NbMoCN (P3m1)

The starting structure is that of MoN (P6_3/mmc), with 1/2 of the Mo replaced by Nb and 1/2 of the N replaced by C in one ordered arrangement.

How was it computed?
VASP relaxed the cell in PBEsol, with PBE PAW potentials (C, N, Nb_sv, Mo_sv), a 520 eV cutoff, Gaussian smearing of 0.1 eV. A copy was also relaxed with the machine-learned potential MACE-MPA-0 and r2SCAN (VASP).

Computing times, on virtual CPUs of a shared server
Method | k-points | One run
PBEsol (VASP) | 14×14×6 | 96 s on 1 CPU
r2SCAN (VASP) | 14×14×6 | 3 min on 2 CPUs
MACE-MPA-0 | n/a | under 1 s on 1 CPU
One run is the wall time to compute the 4-atom cell from scratch, at fixed geometry with those k-points, plus any analysis of its bands, orbitals and charges, which differs between methods.

The density of states is a broadened average over interpolated bands, and can be 20% or more from the value at the Fermi level itself. The formation energy's elemental references include diamond-cubic C. The Fermi velocity is from interpolated bands, which at times puts it 10 to 20% too low.

Where are the atoms?
The crystal is trigonal (P3m1). Its primitive cell in extended XYZ format, in Å:
4
Lattice="2.9057 0 0 -1.4529 -2.5164 0 0 0 -5.7456" pbc="T T T"
C 0 0 -4.356
N 0 -1.678 -1.418
Nb 1.453 -0.839 -2.865
Mo 1.453 -0.839 -5.726

What does the calculation predict?
Property | PBEsol | MACE-MPA-0 | r2SCAN
Formation energy (eV/atom) | −0.562 | −0.398 | −0.468
Volume per atom (Å³) | 10.50 | 10.77 | 10.83
Bulk modulus (GPa) | n/a | 330 | n/a
Density of states at E_F (states/eV per atom) | 0.29 | n/a | 0.30
Mean Fermi velocity (10⁵ m/s) | 3.4 | n/a | 3.4

It has no band gap in PBEsol, and the states at the Fermi level are mainly Mo d and Nb d.

What is known of its stability?
At 0 K, MACE-MPA-0 finds no imaginary vibration in a supercell of 16 atoms.